Relaxed structures: Li5HF4

One point defect at a time was put into Li5HF4: Li vacancy (site 1 of 3); Li vacancy (site 2 of 3). The perfect cell has 40 atoms. Its lattice was held, and the atoms relaxed.

Li5HF4 (R-3m), relaxed in r2SCAN+rVV10:
{"group": "R-3m", "cell": {"a": 2.812, "c": 34.565}, "sites": [["F", "6c", 0, 0, 0.0995], ["F", "6c", 0, 0, 0.3002], ["H", "3b", 0, 0, 0.5], ["Li", "3a", 0, 0, 0], ["Li", "6c", 0, 0, 0.2006], ["Li", "6c", 0, 0, 0.3997]]}

A neutral Li vacancy (site 2 of 3) in Li5HF4 (R-3m), 40-atom cell, spin-polarized, relaxed in r2SCAN:
{"group": "R3m", "cell": {"a": 5.645, "c": 34.692}, "sites": [["F", "3a", 0, 0, 0.1003], ["F", "3a", 0, 0, 0.3008], ["F", "3a", 0, 0, 0.7005], ["F", "3a", 0, 0, 0.9002], ["F", "9b", 0.0009, 0.5004, 0.0995], ["F", "9b", 0.1667, 0.3335, 0.0337], ["F", "9b", 0.1672, 0.3343, 0.6346], ["F", "9b", 0.1735, 0.347, 0.2358], ["H", "3a", 0, 0, 0.4996], ["H", "9b", 0.0203, 0.5102, 0.4983], ["Li", "3a", 0, 0, 0.3983], ["Li", "3a", 0, 0, 0.6017], ["Li", "3a", 0, 0, 0.7956], ["Li", "3a", 0, 0, 0.9984], ["Li", "9b", 0, 0.5, 0.9991], ["Li", "9b", 0.0096, 0.5048, 0.205], ["Li", "9b", 0.1675, 0.3351, 0.7316], ["Li", "9b", 0.1689, 0.3378, 0.1316], ["Li", "9b", 0.1722, 0.3444, 0.9322]]}

A neutral Li vacancy (site 2 of 3) in Li5HF4 (R-3m), 40-atom cell, spin-polarized, relaxed in PBEsol:
{"group": "R3m", "cell": {"a": 5.663, "c": 34.789}, "sites": [["F", "3a", 0, 0, 0.2006], ["F", "3a", 0, 0, 0.3999], ["F", "3a", 0, 0, 0.6006], ["F", "3a", 0, 0, 0.8007], ["F", "9b", 0.001, 0.5005, 0.5998], ["F", "9b", 0.1668, 0.3335, 0.5339], ["F", "9b", 0.1672, 0.3343, 0.1345], ["F", "9b", 0.1735, 0.347, 0.7355], ["H", "3a", 0, 0, 0.9997], ["H", "9b", 0.0206, 0.5103, 0.9984], ["Li", "3a", 0, 0, 0.1015], ["Li", "3a", 0, 0, 0.296], ["Li", "3a", 0, 0, 0.4983], ["Li", "3a", 0, 0, 0.8984], ["Li", "9b", 0.0095, 0.5048, 0.7047], ["Li", "9b", 0.1667, 0.3334, 0.8324], ["Li", "9b", 0.1675, 0.335, 0.2317], ["Li", "9b", 0.1686, 0.3373, 0.6318], ["Li", "9b", 0.1723, 0.3445, 0.4319]]}

A neutral Li vacancy (site 2 of 3) in Li5HF4 (R-3m), 40-atom cell, spin-polarized, relaxed in r2SCAN+rVV10:
{"group": "R3m", "cell": {"a": 5.623, "c": 34.565}, "sites": [["F", "3a", 0, 0, 0.1992], ["F", "3a", 0, 0, 0.3998], ["F", "3a", 0, 0, 0.5997], ["F", "3a", 0, 0, 0.7996], ["F", "9b", 0.0001, 0.5001, 0.7996], ["F", "9b", 0.001, 0.5005, 0.1988], ["F", "9b", 0.013, 0.5065, 0.5976], ["F", "9b", 0.1671, 0.3342, 0.7339], ["H", "3a", 0, 0, 0.0004], ["H", "9b", 0.1763, 0.3527, 0.3349], ["Li", "3a", 0, 0, 0.1017], ["Li", "3a", 0, 0, 0.5015], ["Li", "3a", 0, 0, 0.7043], ["Li", "3a", 0, 0, 0.8983], ["Li", "9b", 0.0018, 0.5009, 0.1018], ["Li", "9b", 0.0043, 0.5022, 0.7016], ["Li", "9b", 0.0108, 0.5054, 0.9011], ["Li", "9b", 0.1667, 0.3334, 0.8342], ["Li", "9b", 0.1714, 0.3427, 0.6284]]}
